Relaxed structures: SnSi7C8

The amount of Ga in SnSi7C8 was varied, by putting it in place of one Si atom (site 5 of 7) in cells of 48 and 16 atoms. In each cell the atoms and the lattice relaxed.

SnSi7C8 (R3m), relaxed in LDA (CP2K):
{"group": "R3m", "cell": {"a": 3.113, "c": 61.14}, "sites": [["C", "3a", 0, 0, 0.1207], ["C", "3a", 0, 0, 0.2515], ["C", "3a", 0, 0, 0.3734], ["C", "3a", 0, 0, 0.5039], ["C", "3a", 0, 0, 0.6255], ["C", "3a", 0, 0, 0.7474], ["C", "3a", 0, 0, 0.8775], ["C", "3a", 0, 0, 0.9995], ["Si", "3a", 0, 0, 0.0908], ["Si", "3a", 0, 0, 0.2209], ["Si", "3a", 0, 0, 0.3429], ["Si", "3a", 0, 0, 0.5949], ["Si", "3a", 0, 0, 0.7168], ["Si", "3a", 0, 0, 0.8469], ["Si", "3a", 0, 0, 0.9689], ["Sn", "3a", 0, 0, 0.4685]]}

Ga substituting for Si (site 5 of 7) in SnSi7C8 (R3m), 4.76% Ga, relaxed in PBE (VASP):
48
Lattice="-0.0002 -5.4774 0 -0.0001 -2.7387 4.7436 -20.826 1.8251 0" pbc="T T T"
Si -15.238 -3.652 0
C -13.337 -3.653 0
Si -6.985 -3.652 0
C -5.093 -3.652 0
Si -20.254 -1.824 0.005
C -18.365 -1.822 0.008
Si -4.465 -1.826 0
Si -9.505 -0.001 0.001
C -7.611 -0.001 0.002
Si -1.945 0 0
C -0.053 0 0
Si -20.254 -4.57 1.581
C -18.365 -4.575 1.581
Sn -12.321 -4.553 1.581
C -10.106 -4.558 1.581
Si -4.465 -4.565 1.581
C -2.575 -4.565 1.581
Si -17.732 -2.754 1.581
C -15.853 -2.843 1.581
Si -9.506 -2.738 1.581
C -7.612 -2.737 1.581
Si -1.95 -2.739 1.581
C -0.064 -2.738 1.581
Ga -15.227 -0.913 1.581
C -13.232 -0.914 1.581
Si -6.982 -0.913 1.581
C -5.091 -0.913 1.581
Si -17.732 -5.47 3.176
Si -9.506 -5.478 3.162
C -7.612 -5.479 3.161
Si -1.945 -5.477 3.162
C -0.053 -5.477 3.162
Si -15.238 -3.652 3.162
C -13.337 -3.653 3.162
Si -6.985 -3.652 3.162
C -5.093 -3.652 3.162
Si -20.254 -1.824 3.158
C -18.365 -1.822 3.154
Sn -12.32 -1.833 3.173
C -10.105 -1.829 3.168
Si -4.465 -1.826 3.163
C -2.574 -1.825 3.163
C -15.853 -5.426 3.253
Sn -12.321 -4.572 4.733
C -10.105 -4.568 4.738
C -2.574 -4.564 4.743
Si -17.732 -2.732 4.73
C -15.853 -2.687 4.653

Ga substituting for Si (site 5 of 7) in SnSi7C8 (R3m), 4.76% Ga, relaxed in LDA (CP2K):
48
Lattice="0 -5.3994 0 0 -2.6997 4.676 -20.4776 1.7997 0" pbc="T T T"
Si -14.95 -3.6 0
C -13.08 -3.6 0
Si -6.885 -3.6 0
C -5.018 -3.6 0
Si -19.908 -1.797 0.004
C -18.044 -1.795 0.008
Si -9.37 -0.001 0.001
C -7.502 -0.001 0.002
Si -1.914 0 0
C -0.046 0 0
Si -19.908 -4.504 1.559
C -18.044 -4.508 1.559
Sn -12.129 -4.49 1.559
C -9.967 -4.493 1.559
Si -4.4 -4.5 1.559
C -2.533 -4.5 1.559
C -15.567 -2.801 1.559
Si -17.419 -2.713 1.559
Si -9.37 -2.699 1.559
C -7.502 -2.698 1.559
Si -1.918 -2.7 1.559
C -0.057 -2.7 1.559
Ga -14.942 -0.9 1.559
C -12.982 -0.9 1.559
Si -6.882 -0.9 1.559
C -5.016 -0.9 1.559
Si -17.419 -5.393 3.129
Si -9.37 -5.4 3.116
C -7.502 -5.401 3.116
Si -1.914 -5.399 3.117
C -0.046 -5.399 3.117
Si -14.95 -3.6 3.117
C -13.08 -3.6 3.117
Si -6.885 -3.6 3.117
C -5.018 -3.6 3.117
Si -19.908 -1.797 3.113
C -18.044 -1.795 3.11
Sn -12.129 -1.805 3.126
C -9.967 -1.803 3.123
Si -4.4 -1.8 3.118
C -2.533 -1.799 3.118
C -15.567 -5.349 3.205
C -15.567 -2.649 4.588
Sn -12.129 -4.505 4.667
C -9.967 -4.503 4.67
Si -4.4 -4.499 4.676
C -2.533 -4.499 4.675
Si -17.419 -2.693 4.664

Ga substituting for Si (site 5 of 7) in SnSi7C8 (R3m), 14.3% Ga, relaxed in PBE (VASP):
16
Lattice="0 2.743 -1.5837 0 0 -3.1674 -21.1037 -0.9143 1.5837" pbc="T T T"
Ga -15.374 1.829 -3.167
C -13.37 1.829 -3.167
Si -7.044 1.829 -3.167
C -5.15 1.829 -3.167
Si -20.594 0.914 -1.584
C -18.701 0.914 -1.584
Sn -12.381 0.914 -1.584
C -10.161 0.914 -1.584
Si -4.526 0.914 -1.584
C -2.632 0.914 -1.584
Si -18.062 0 0
C -16.202 0 0
Si -9.565 0 0
C -7.668 0 0
Si -2.008 0 0
C -0.115 0 0

Ga substituting for Si (site 5 of 7) in SnSi7C8 (R3m), 14.3% Ga, relaxed in LDA (CP2K):
16
Lattice="0 2.7027 -1.5604 0 0 -3.1208 -20.7552 -0.9009 1.5604" pbc="T T T"
Ga -15.089 1.802 -3.121
C -13.118 1.802 -3.121
Si -6.944 1.802 -3.121
C -5.075 1.802 -3.121
Si -20.247 0.901 -1.56
C -18.379 0.901 -1.56
Sn -12.189 0.901 -1.56
C -10.025 0.901 -1.56
Si -4.46 0.901 -1.56
C -2.591 0.901 -1.56
Si -17.749 0 0
C -15.914 0 0
Si -9.43 0 0
C -7.56 0 0
Si -1.976 0 0
C -0.108 0 0
